Monoclinic NiAl2B6 from first principles

This crystal was modelled from FeAl2B6 (C2/m; itself made from AlB2 by substitution) by replacing Fe by Ni.

Method
PBEsol: plane-wave DFT (GPAW), gave the structure
MACE-MPA-0: machine-learned potential, relaxed for itself

Computing times, on virtual CPUs of a shared server
Method | k-points | One run
PBEsol (GPAW) | 11×11×5 | 6.6 min on 4 CPUs
MACE-MPA-0 | n/a | 1.1 s on 1 CPU
One run is the wall time to compute the 9-atom cell from scratch, at fixed geometry with those k-points, plus any analysis of its bands, orbitals and charges, which differs between methods.

A machine-learned potential finds that this structure, once disturbed, distorts and gains at least 9 meV per atom. The density of states is a broadened average over interpolated bands, and can be 20% or more from the value at the Fermi level itself. The properties listed below are for a state with no moment on Ni.

Properties
Property | Method and value
Formation energy (eV/atom) | PBEsol gives −0.044, MACE-MPA-0 gives −0.001
Volume per atom (Å³) | PBEsol gives 8.18, MACE-MPA-0 gives 8.20
Bulk modulus (GPa) | MACE-MPA-0 gives 224
Density of states at E_F (states/eV per atom) | PBEsol gives 0.23

It has no band gap in PBEsol.

Stability
At 0 K, MACE-MPA-0 finds a vibration that is very soft or unstable.

Structure
The crystal is monoclinic (C2/m). Its primitive cell in POSCAR format:
NiAl2B6
1.0
4.091 -1.4929 -0.0473
4.091 1.4929 -0.0473
-0.7227 0 6.0382
B Al Ni
6 2 1
Direct
0.9427 0.9427 0.6113
0.3889 0.3889 0.7244
0.2768 0.2768 0.9456
0.7232 0.7232 0.0544
0.6111 0.6111 0.2756
0.0573 0.0573 0.3887
0.6668 0.6668 0.676
0.3332 0.3332 0.324
0 0 0